Relaxed structures: Ir3Rh5

One point defect at a time was put into Ir3Rh5: Rh vacancy (site 2 of 4); Ir vacancy (site 1 of 2). The perfect cell has 32 atoms. Its lattice was held, and the atoms relaxed.

Ir3Rh5 (Pmm2), relaxed in r2SCAN:
{"group": "Pmm2", "cell": {"a": 2.698, "b": 5.4, "c": 7.633}, "sites": [["Ir", "1a", 0, 0, 0.5026], ["Ir", "2h", 0.5, 0.2499, 0.7513], ["Rh", "1a", 0, 0, 0.0003], ["Rh", "1b", 0, 0.5, 0.0008], ["Rh", "1b", 0, 0.5, 0.5031], ["Rh", "2h", 0.5, 0.2492, 0.2524]]}

Ir3Rh5 (Pmm2), relaxed in PBEsol:
{"group": "Pmm2", "cell": {"a": 2.686, "b": 5.375, "c": 7.595}, "sites": [["Ir", "1b", 0, 0.5, 0.5022], ["Ir", "2h", 0.5, 0.2501, 0.7514], ["Rh", "1a", 0, 0, 0.001], ["Rh", "1a", 0, 0, 0.5028], ["Rh", "1b", 0, 0.5, 0.0005], ["Rh", "2h", 0.5, 0.2506, 0.2523]]}

A neutral Rh vacancy (site 2 of 4) in Ir3Rh5 (Pmm2), 32-atom cell, relaxed in r2SCAN:
{"group": "Fmm2", "cell": {"a": 10.792, "b": 10.801, "c": 15.265}, "sites": [["Ir", "8b", 0.25, 0.25, 0.2518], ["Ir", "8c", 0, 0.2499, 0.251], ["Ir", "16e", 0.1228, 0.1231, 0.8736], ["Ir", "16e", 0.1254, 0.1253, 0.3766], ["Rh", "4a", 0, 0, 0.251], ["Rh", "4a", 0, 0, 0.5012], ["Rh", "4a", 0, 0, 0.9998], ["Rh", "8b", 0.25, 0.25, 0.5], ["Rh", "8c", 0, 0.2499, 0.5001], ["Rh", "8d", 0.2481, 0, 0.7512], ["Rh", "8d", 0.25, 0, 0.0004], ["Rh", "16e", 0.1231, 0.1236, 0.6288], ["Rh", "16e", 0.1258, 0.1262, 0.125]]}

A neutral Rh vacancy (site 2 of 4) in Ir3Rh5 (Pmm2), 32-atom cell, relaxed in PBEsol:
{"group": "Fmm2", "cell": {"a": 10.745, "b": 10.75, "c": 15.19}, "sites": [["Ir", "8b", 0.25, 0.25, 0.2515], ["Ir", "8c", 0, 0.2498, 0.7509], ["Ir", "16e", 0.1231, 0.1232, 0.8738], ["Ir", "16e", 0.1254, 0.1252, 0.3766], ["Rh", "4a", 0, 0, 0.2509], ["Rh", "4a", 0, 0, 0.5013], ["Rh", "4a", 0, 0, 0.9999], ["Rh", "8b", 0.25, 0.25, 0.0002], ["Rh", "8c", 0, 0.2499, 0.5003], ["Rh", "8d", 0.2483, 0, 0.7511], ["Rh", "8d", 0.25, 0, 0.5005], ["Rh", "16e", 0.1233, 0.1237, 0.6284], ["Rh", "16e", 0.1257, 0.126, 0.1251]]}

A neutral Ir vacancy (site 1 of 2) in Ir3Rh5 (Pmm2), 32-atom cell, relaxed in r2SCAN:
{"group": "Fmm2", "cell": {"a": 10.792, "b": 10.801, "c": 15.265}, "sites": [["Ir", "4a", 0, 0, 0.001], ["Ir", "8d", 0.2499, 0, 0.501], ["Ir", "16e", 0.1232, 0.1229, 0.6238], ["Ir", "16e", 0.1251, 0.1252, 0.1266], ["Rh", "4a", 0, 0, 0.2516], ["Rh", "4a", 0, 0, 0.749], ["Rh", "8b", 0.25, 0.25, 0.002], ["Rh", "8b", 0.25, 0.25, 0.2501], ["Rh", "8c", 0, 0.2488, 0.5011], ["Rh", "8c", 0, 0.25, 0.7504], ["Rh", "8d", 0.2499, 0, 0.2501], ["Rh", "16e", 0.1235, 0.1229, 0.3786], ["Rh", "16e", 0.1256, 0.1254, 0.875]]}

A neutral Ir vacancy (site 1 of 2) in Ir3Rh5 (Pmm2), 32-atom cell, relaxed in PBEsol:
{"group": "Fmm2", "cell": {"a": 10.745, "b": 10.75, "c": 15.19}, "sites": [["Ir", "4a", 0, 0, 0.0008], ["Ir", "8d", 0.2496, 0, 0.5008], ["Ir", "16e", 0.1233, 0.1231, 0.6241], ["Ir", "16e", 0.1252, 0.1253, 0.1266], ["Rh", "4a", 0, 0, 0.2516], ["Rh", "4a", 0, 0, 0.7492], ["Rh", "8b", 0.25, 0.25, 0.0017], ["Rh", "8b", 0.25, 0.25, 0.2503], ["Rh", "8c", 0, 0.2488, 0.5011], ["Rh", "8c", 0, 0.25, 0.2505], ["Rh", "8d", 0.2499, 0, 0.2503], ["Rh", "16e", 0.1236, 0.1232, 0.3782], ["Rh", "16e", 0.1256, 0.1254, 0.8751]]}
